Relaxed structures: TaFeSb

One point defect at a time was put into strained TaFeSb: Ta-on-Fe antisite; Ta vacancy; Sb vacancy. The perfect cell has 24 atoms. Its lattice was held, and the atoms relaxed.

TaFeSb (I-4m2), under -0.5% of biaxial strain in the (001) plane (on the ordered crystal's own axes), relaxed in PBEsol (VASP):
{"group": "I-4m2", "cell": {"a": 4.142, "c": 5.907}, "sites": [["Fe", "2c", 0, 0.5, 0.25], ["Sb", "2b", 0, 0, 0.5], ["Ta", "2a", 0, 0, 0]]}

TaFeSb (I-4m2), under -0.5% of biaxial strain in the (001) plane (on the ordered crystal's own axes), relaxed in WC (Quantum ESPRESSO):
{"group": "I-4m2", "cell": {"a": 4.142, "c": 5.919}, "sites": [["Fe", "2c", 0, 0.5, 0.25], ["Sb", "2b", 0, 0, 0.5], ["Ta", "2a", 0, 0, 0]]}

A neutral Ta-on-Fe antisite in TaFeSb (I-4m2), under -0.5% of biaxial strain in the (001) plane (on the ordered crystal's own axes), 24-atom cell, spin-polarized, relaxed in PBEsol (VASP):
{"group": "I-4m2", "cell": {"a": 8.285, "c": 11.813}, "sites": [["Fe", "2a", 0, 0, 0], ["Fe", "4f", 0, 0.5, 0.0013], ["Fe", "8h", 0.2487, 0.2513, 0.25], ["Sb", "8i", 0, 0.2456, 0.1228], ["Sb", "8i", 0, 0.2572, 0.6291], ["Ta", "2b", 0, 0, 0.5], ["Ta", "8i", 0, 0.2507, 0.8748], ["Ta", "8i", 0, 0.2633, 0.3681]]}

A neutral Ta vacancy in TaFeSb (I-4m2), under -0.5% of biaxial strain in the (001) plane (on the ordered crystal's own axes), 24-atom cell, spin-polarized, relaxed in PBEsol (VASP):
{"group": "I-4m2", "cell": {"a": 8.285, "c": 11.813}, "sites": [["Fe", "8i", 0, 0.2513, 0.6253], ["Fe", "8i", 0, 0.252, 0.1268], ["Sb", "2c", 0, 0.5, 0.25], ["Sb", "2d", 0, 0.5, 0.75], ["Sb", "4e", 0, 0, 0.2499], ["Sb", "8g", 0.2483, 0.2483, 0], ["Ta", "2b", 0, 0, 0.5], ["Ta", "4f", 0, 0.5, 0.5011], ["Ta", "8h", 0.2484, 0.2516, 0.75]]}

A neutral Sb vacancy in TaFeSb (I-4m2), under -0.5% of biaxial strain in the (001) plane (on the ordered crystal's own axes), 24-atom cell, relaxed in PBEsol (VASP):
{"group": "I-4m2", "cell": {"a": 8.285, "c": 11.813}, "sites": [["Fe", "8i", 0, 0.2505, 0.1256], ["Fe", "8i", 0, 0.2507, 0.6248], ["Sb", "2c", 0, 0.5, 0.25], ["Sb", "4e", 0, 0, 0.2488], ["Sb", "8g", 0.2484, 0.2484, 0], ["Ta", "2a", 0, 0, 0], ["Ta", "2b", 0, 0, 0.5], ["Ta", "4f", 0, 0.5, 0.501], ["Ta", "8h", 0.2474, 0.2526, 0.75]]}

A neutral Sb vacancy in TaFeSb (I-4m2), under -0.5% of biaxial strain in the (001) plane (on the ordered crystal's own axes), 24-atom cell, relaxed in WC (Quantum ESPRESSO):
{"group": "I-4m2", "cell": {"a": 8.285, "c": 11.838}, "sites": [["Fe", "8i", 0, 0.2504, 0.1256], ["Fe", "8i", 0, 0.251, 0.6248], ["Sb", "2c", 0, 0.5, 0.25], ["Sb", "4e", 0, 0, 0.2489], ["Sb", "8g", 0.2484, 0.2484, 0], ["Ta", "2a", 0, 0, 0], ["Ta", "2b", 0, 0, 0.5], ["Ta", "4f", 0, 0.5, 0.501], ["Ta", "8h", 0.2472, 0.2528, 0.75]]}
